Y2Ni5Cu5 (Pmmm)

The starting structure is Materials Project mp-1216156.

VASP relaxed the atoms and the lattice in PBE, with PBE PAW potentials (Ni_pv, Cu, Y_sv), a 520 eV cutoff, Gaussian smearing of 0.1 eV and 7×5×3 k-points along the computed cell's own vectors. The spins are collinear and spin–orbit coupling is left out, so no moment has an orbital part. An atom's moment is the part within a sphere round it, so the atoms' moments needn't add up to the cell's.

Computing times, on virtual CPUs of a shared server
Method | k-points | Work | Runs | Total CPU time
PBE (VASP) | 7×5×3 | 1 cell of 12 atoms, relaxed | 6 | 12 h
A total includes any relaxation, mostly from another method's geometry, and further runs for band edges, spin states, other properties or references, whose cells and meshes can differ.

The PBE formation energy is against the pure elements, each relaxed by the same method, and has no fitted corrections. In a test on known compounds, such values lay typically 0.05 eV per atom from measured enthalpies, and over 0.18 in one case of ten. It doesn't show whether the crystal is stable against other compounds.

The crystal is orthorhombic (Pmmm). Its 12-atom cell in fractional coordinates:
a, b, c = 3.962, 4.992, 8.615 Å; α, β, γ = 90°, 90°, 90°
Ni 0.5 0.5 0
Ni 0.5 0.2509 0.2484
Ni 0.5 0.7491 0.7516
Ni 0.5 0.7491 0.2484
Ni 0.5 0.2509 0.7516
Cu 0 0 0.3295
Cu 0 0.5 0.833
Cu 0 0.5 0.167
Cu 0 0 0.6705
Cu 0.5 0 0.5
Y 0 0 0
Y 0 0.5 0.5

Spin moments in μB, in the same order of atoms:
PBE: 0.00 0.00 0.00 0.00 0.00 0.00 0.00 0.00 0.00 0.00 0.00 0.00

Net spin moment of the 12-atom cell: PBE gives 0.00 μB
Formation energy: PBE gives −0.277 eV/atom
Volume: PBE gives 14.20 Å³ per atom

In PBE the state given has no atom with a moment of 0.1 μB or more, and no gap or one of under 0.1 eV. Its spins started with sizes of 1.5 μB on Ni. The crystal was first relaxed from a start with parallel spins, and two other patterns of signs were then tried at that geometry. Both ended with much the same moments as the first. An order that wasn't tried may lie lower. The relaxation kept the symmetry of the atoms and their starting spins. Any distortions of under 0.02 Å were then averaged out.